VNi15Si4 (P4/mmm)

The starting structure is that of TaNi15Al4 (P4/mmm), with Al replaced by Si, and Ta replaced by V.

VASP relaxed the atoms and the lattice in PBE, with PBE PAW potentials (Si, V_pv, Ni_pv), a 520 eV cutoff, Gaussian smearing of 0.1 eV and 8×8×2 k-points along the computed cell's own vectors. The spins are collinear and spin–orbit coupling is left out, so no moment has an orbital part. An atom's moment is the part within a sphere round it, so the atoms' moments needn't add up to the cell's.

Computing times, on virtual CPUs of a shared Intel Xeon server
Method | k-points | Work | Runs | Total CPU time
PBE (VASP) | 8×8×2 | 1 cell of 20 atoms, relaxed | 2 | 3.2 h
A total includes any relaxation, mostly from another method's geometry, and further runs for band edges, spin states, other properties or references, whose cells and meshes can differ.

The PBE formation energy is against the pure elements, each relaxed by the same method, and has no fitted corrections. In a test on known compounds, such values lay typically 0.05 eV per atom from measured enthalpies, and over 0.18 in one case of ten. It doesn't show whether the crystal is stable against other compounds.

Property | Method and value
Net spin moment of the 20-atom cell | PBE gives 0.00 μB
Formation energy | PBE gives −0.412 eV/atom
Volume | PBE gives 10.79 Å³ per atom

In PBE the state given has no atom with a moment of 0.1 μB or more, and no gap or one of under 0.1 eV. Its spins started with sizes of 2.5 μB on V and 1.5 μB on Ni. The crystal was relaxed from a start with parallel spins. No antiparallel start was tried, and one might keep its moments. The relaxation kept the symmetry of the atoms and their starting spins. Any distortions of under 0.02 Å were then averaged out.

The crystal is tetragonal (P4/mmm). Its 20-atom cell in JSON:
{"lattice_angstrom": [[3.5093, 0.0, 0.0], [0.0, 3.5093, 0.0], [0.0, 0.0, 17.5162]], "species": ["Si", "Si", "Si", "Si", "V", "Ni", "Ni", "Ni", "Ni", "Ni", "Ni", "Ni", "Ni", "Ni", "Ni", "Ni", "Ni", "Ni", "Ni", "Ni"], "fractional": [[0.0, 0.0, 0.2036], [0.0, 0.0, 0.4013], [0.0, 0.0, 0.5987], [0.0, 0.0, 0.7964], [0.0, 0.0, 0.0], [0.5, 0.5, 0.0], [0.5, 0.5, 0.2007], [0.5, 0.5, 0.4001], [0.5, 0.5, 0.5999], [0.5, 0.5, 0.7993], [0.5, 0.0, 0.1007], [0.5, 0.0, 0.3006], [0.5, 0.0, 0.5], [0.5, 0.0, 0.6994], [0.5, 0.0, 0.8993], [0.0, 0.5, 0.1007], [0.0, 0.5, 0.3006], [0.0, 0.5, 0.5], [0.0, 0.5, 0.6994], [0.0, 0.5, 0.8993]]}

Spin moments in μB, in the same order of atoms:
PBE: 0.00 0.00 0.00 0.00 0.00 0.00 0.00 0.00 0.00 0.00 0.00 0.00 0.00 0.00 0.00 0.00 0.00 0.00 0.00 0.00